Orthorhombic CaCe3Se2S2 from first principles

This crystal was derived from CaLa3Se4 (Cmmm) by replacing La by Ce, then making a 1 + 1 superlattice of Se and S (010) planes.

How was it computed?
Structure relaxed by PBEsol in our DFT code. Also run on that structure: r2SCAN (GPAW). Relaxed separately: the machine-learned potential PET-OMat-S.

Computing times, on virtual CPUs of a shared AMD EPYC server
Method | k-points | One run
PBEsol (our DFT code) | 9×5×5 | 59 s on 4 CPUs
r2SCAN (GPAW) | 9×5×5 | not given
TM (VASP) | 9×5×5 | not given
PET-OMat-S | n/a | under 1 s on 1 CPU
One run is the wall time to compute the 8-atom cell from scratch, at fixed geometry with those k-points, plus any analysis of its bands, orbitals and charges, which differs between methods.

The formation energy's elemental references include the S8 molecule. The density of states is a broadened average over interpolated bands, and can be 20% or more from the value at the Fermi level itself. The spins were started parallel, and another order may lie lower.

Where are the atoms?
Orthorhombic, Cmmm (No. 65), with a = 8.173 Å, b = 11.454 Å, c = 4.059 Å
Ca 2a (0, 0, 0)
S 4h (0.248, 0, 1/2)
Se 4i (0, 0.2460, 0)
Ce 2b (0, 1/2, 0), 4f (1/4, 1/4, 1/2)

What does the calculation predict?
Property | Method and value
Formation energy (eV/atom) | PBEsol gives −1.920, PET-OMat-S gives −1.910
Spin moment per atom (μB) | PBEsol gives 0.33, r2SCAN gives 0.39
Volume per atom (Å³) | PBEsol gives 23.75, PET-OMat-S gives 24.92
Bulk modulus (GPa) | PET-OMat-S gives 61
Density of states within 0.4 eV of E_F (states/eV per atom) | PBEsol gives 2.97

It has no band gap in PBEsol, and the states at the Fermi level are mainly Ce f. OFR2 in the program VASP has no result, as it failed a test of convergence.

What is known of its stability?
At 0 K, PET-OMat-S finds no imaginary vibration in a supercell of 16 atoms.